Mn2PtNi9 (P-3m1)

This crystal was modelled from MnNi3 (Pm-3m) by replacing 33.3% of the Mn by Pt in an ordered pattern.

How was it computed?
The DFT code relaxed the cell in r2SCAN, with the DFT code's soft PAW datasets, plane waves to 500 eV, Gaussian smearing of 0.1 eV. A copy was also relaxed with the hybrid HSE06 and PBEsol.

Computing times, on virtual CPUs of a shared AMD EPYC server
Method | k-points | One run
r2SCAN | 8×8×6 | 2.2 min on 2 CPUs
PBEsol | 8×8×6 | 86 s on 1 CPU
r2SCAN+rVV10 | 8×8×6 | 79 s on 4 CPUs
HSE06 | 8×8×6 | 92 s on 16 CPUs
HSE12 | 8×8×6 | 1.7 min on 16 CPUs
PBEsol+DMFT (w2dynamics) | 10×10×6 | not given
One run is the wall time to compute the 12-atom cell from scratch, at fixed geometry with those k-points, plus any analysis of its bands, orbitals and charges, which differs between methods. DMFT's k-points and times are for primitive cells, which can have fewer atoms, and one run covers its bands and all the iterations of its loop.

r2SCAN tends to overstate a metal's moments. The formation energy's elemental references include antiferromagnetic fcc Mn. HSE06 tends to make a metal's bands too wide and its moments too large, so a GGA is often nearer to measurement. The spins were started parallel, and another order may lie lower.

Where are the atoms?
data_Mn2PtNi9
_symmetry_space_group_name_H-M 'P-3m1'
_symmetry_Int_Tables_number 164
_cell_length_a 5.061
_cell_length_b 5.061
_cell_length_c 6.206
_cell_angle_alpha 90
_cell_angle_beta 90
_cell_angle_gamma 120
loop_
_atom_site_label
_atom_site_fract_x
_atom_site_fract_y
_atom_site_fract_z
Pt1 0 0 0
Mn1 0.6667 0.3333 0.3367
Ni1 0 0.5 0
Ni2 0.1671 0.3342 0.3351

What does the calculation predict?
Method | Formation energy (eV/atom) | Spin moment per atom (μB) | Volume per atom (Å³) | Bulk modulus (GPa)
r2SCAN | −0.155 | 1.20 | 11.47 | n/a
HSE06 | −0.248 | 1.40 | 12.19 | n/a
PBEsol | −0.063 | 0.98 | 11.13 | 208

It has no band gap in r2SCAN, and the states at the Fermi level are mainly Ni d. It has none in HSE06 or HSE12 either. Dynamical mean-field theory (PBEsol+DMFT in w2dynamics; U = 6 eV and J = 0.76 eV on Mn d; U = 8.5 eV and J = 0.93 eV on Ni d) describes the paramagnet at 600 K. Such results depend on U and J. The paramagnet is a metal whose carriers scatter off the localised d electrons of Mn, so no mass enhancement is given. It has unscreened d moments of up to 3.6 μB.

What is known of its stability?
At 0 K, r2SCAN finds no imaginary vibration at the zone centre. Its r2SCAN energy of mixing from MnNi3 and PtNi3 in the Pm-3m structure is +15 meV/atom.